Relaxed structures: MnAl

A uniaxial stress strained MnAl along [001]. Positive strain is tensile. The atoms and the rest of the lattice relaxed, so that the only stress is the imposed one.

MnAl (P4/mmm), spin-polarized, relaxed in LDA (VASP):
{"group": "P4/mmm", "cell": {"a": 2.726, "c": 3.303}, "sites": [["Al", "1d", 0.5, 0.5, 0.5], ["Mn", "1a", 0, 0, 0]]}

MnAl (P4/mmm), spin-polarized, relaxed in MS-PBEl (VASP):
{"group": "P4/mmm", "cell": {"a": 2.729, "c": 3.572}, "sites": [["Al", "1d", 0.5, 0.5, 0.5], ["Mn", "1a", 0, 0, 0]]}

MnAl (P4/mmm), -0.75% uniaxial strain along [001], spin-polarized, relaxed in PBEsol (Quantum ESPRESSO):
{"group": "P4/mmm", "cell": {"a": 2.733, "c": 3.411}, "sites": [["Al", "1d", 0.5, 0.5, 0.5], ["Mn", "1a", 0, 0, 0]]}

MnAl (P4/mmm), -0.75% uniaxial strain along [001], spin-polarized, relaxed in LDA (VASP):
{"group": "P4/mmm", "cell": {"a": 2.733, "c": 3.278}, "sites": [["Al", "1d", 0.5, 0.5, 0.5], ["Mn", "1a", 0, 0, 0]]}

MnAl (P4/mmm), -0.75% uniaxial strain along [001], spin-polarized, relaxed in r2SCAN (VASP):
{"group": "P4/mmm", "cell": {"a": 2.726, "c": 3.591}, "sites": [["Al", "1d", 0.5, 0.5, 0.5], ["Mn", "1a", 0, 0, 0]]}

MnAl (P4/mmm), -0.75% uniaxial strain along [001], spin-polarized, relaxed in MS-PBEl (VASP):
{"group": "P4/mmm", "cell": {"a": 2.734, "c": 3.545}, "sites": [["Al", "1d", 0.5, 0.5, 0.5], ["Mn", "1a", 0, 0, 0]]}

MnAl (P4/mmm), -1.5% uniaxial strain along [001], spin-polarized, relaxed in PBEsol (Quantum ESPRESSO):
{"group": "P4/mmm", "cell": {"a": 2.741, "c": 3.386}, "sites": [["Al", "1d", 0.5, 0.5, 0.5], ["Mn", "1a", 0, 0, 0]]}

MnAl (P4/mmm), -1.5% uniaxial strain along [001], spin-polarized, relaxed in LDA (VASP):
{"group": "P4/mmm", "cell": {"a": 2.74, "c": 3.253}, "sites": [["Al", "1d", 0.5, 0.5, 0.5], ["Mn", "1a", 0, 0, 0]]}

MnAl (P4/mmm), -1.5% uniaxial strain along [001], spin-polarized, relaxed in r2SCAN (VASP):
{"group": "P4/mmm", "cell": {"a": 2.732, "c": 3.563}, "sites": [["Al", "1d", 0.5, 0.5, 0.5], ["Mn", "1a", 0, 0, 0]]}

MnAl (P4/mmm), -1.5% uniaxial strain along [001], spin-polarized, relaxed in MS-PBEl (VASP):
{"group": "P4/mmm", "cell": {"a": 2.739, "c": 3.518}, "sites": [["Al", "1d", 0.5, 0.5, 0.5], ["Mn", "1a", 0, 0, 0]]}

MnAl (P4/mmm), -2.25% uniaxial strain along [001], spin-polarized, relaxed in PBEsol (Quantum ESPRESSO):
{"group": "P4/mmm", "cell": {"a": 2.748, "c": 3.36}, "sites": [["Al", "1d", 0.5, 0.5, 0.5], ["Mn", "1a", 0, 0, 0]]}

MnAl (P4/mmm), -2.25% uniaxial strain along [001], spin-polarized, relaxed in LDA (VASP):
{"group": "P4/mmm", "cell": {"a": 2.748, "c": 3.228}, "sites": [["Al", "1d", 0.5, 0.5, 0.5], ["Mn", "1a", 0, 0, 0]]}

MnAl (P4/mmm), -2.25% uniaxial strain along [001], spin-polarized, relaxed in r2SCAN (VASP):
{"group": "P4/mmm", "cell": {"a": 2.738, "c": 3.536}, "sites": [["Al", "1d", 0.5, 0.5, 0.5], ["Mn", "1a", 0, 0, 0]]}

MnAl (P4/mmm), -2.25% uniaxial strain along [001], spin-polarized, relaxed in MS-PBEl (VASP):
{"group": "P4/mmm", "cell": {"a": 2.745, "c": 3.492}, "sites": [["Al", "1d", 0.5, 0.5, 0.5], ["Mn", "1a", 0, 0, 0]]}

MnAl (P4/mmm), -2.25% uniaxial strain along [001], other dimensions held, spin-polarized, relaxed in PBEsol (Quantum ESPRESSO):
{"group": "P4/mmm", "cell": {"a": 2.726, "c": 3.36}, "sites": [["Al", "1d", 0.5, 0.5, 0.5], ["Mn", "1a", 0, 0, 0]]}

MnAl (P4/mmm), -2.25% uniaxial strain along [001], other dimensions held, spin-polarized, relaxed in LDA (VASP):
{"group": "P4/mmm", "cell": {"a": 2.726, "c": 3.228}, "sites": [["Al", "1d", 0.5, 0.5, 0.5], ["Mn", "1a", 0, 0, 0]]}

MnAl (P4/mmm), -2.25% uniaxial strain along [001], other dimensions held, spin-polarized, relaxed in r2SCAN (VASP):
{"group": "P4/mmm", "cell": {"a": 2.719, "c": 3.536}, "sites": [["Al", "1d", 0.5, 0.5, 0.5], ["Mn", "1a", 0, 0, 0]]}

MnAl (P4/mmm), -2.25% uniaxial strain along [001], other dimensions held, spin-polarized, relaxed in MS-PBEl (VASP):
{"group": "P4/mmm", "cell": {"a": 2.729, "c": 3.492}, "sites": [["Al", "1d", 0.5, 0.5, 0.5], ["Mn", "1a", 0, 0, 0]]}
